Relaxed structures: Ti2GaAl

Biaxial strain was applied to Ti2GaAl in the (100) plane. Positive strain is tensile. Indices refer to the conventional cell of the ordered crystal (Cmmm). On the tetragonal axes of the simpler crystal in which Al and Ga aren't told apart, (100) is of the type {100}. The atoms and the rest of the lattice relaxed, so that the only stress is the imposed one.

Ti2GaAl (Cmmm), -1.5% biaxial strain in the (100) plane, relaxed in PBEsol (GPAW) (doubtful):
{"group": "Cmmm", "cell": {"a": 5.634, "b": 7.836, "c": 2.757}, "sites": [["Al", "2a", 0, 0, 0], ["Ga", "2b", 0, 0.5, 0], ["Ti", "4f", 0.25, 0.25, 0.5]]}

Ti2GaAl (Cmmm), -0.75% biaxial strain in the (100) plane, relaxed in PBEsol (GPAW) (doubtful):
{"group": "Cmmm", "cell": {"a": 5.598, "b": 7.895, "c": 2.778}, "sites": [["Al", "2a", 0, 0, 0], ["Ga", "2b", 0, 0.5, 0], ["Ti", "4f", 0.25, 0.25, 0.5]]}

Ti2GaAl (Cmmm), +0.75% biaxial strain in the (100) plane, relaxed in PBEsol (GPAW):
{"group": "Cmmm", "cell": {"a": 5.537, "b": 8.015, "c": 2.82}, "sites": [["Al", "2a", 0, 0, 0], ["Ga", "2b", 0, 0.5, 0], ["Ti", "4f", 0.25, 0.25, 0.5]]}

Ti2GaAl (Cmmm), +1.5% biaxial strain in the (100) plane, relaxed in PBEsol (GPAW):
{"group": "Cmmm", "cell": {"a": 5.508, "b": 8.074, "c": 2.841}, "sites": [["Al", "2a", 0, 0, 0], ["Ga", "2b", 0, 0.5, 0], ["Ti", "4f", 0.25, 0.25, 0.5]]}

Ti2GaAl (Cmmm), +1.5% biaxial strain in the (100) plane, other dimensions held, relaxed in PBEsol (GPAW):
{"group": "Cmmm", "cell": {"a": 5.567, "b": 8.074, "c": 2.841}, "sites": [["Al", "2a", 0, 0, 0], ["Ga", "2b", 0, 0.5, 0], ["Ti", "4f", 0.25, 0.25, 0.5]]}
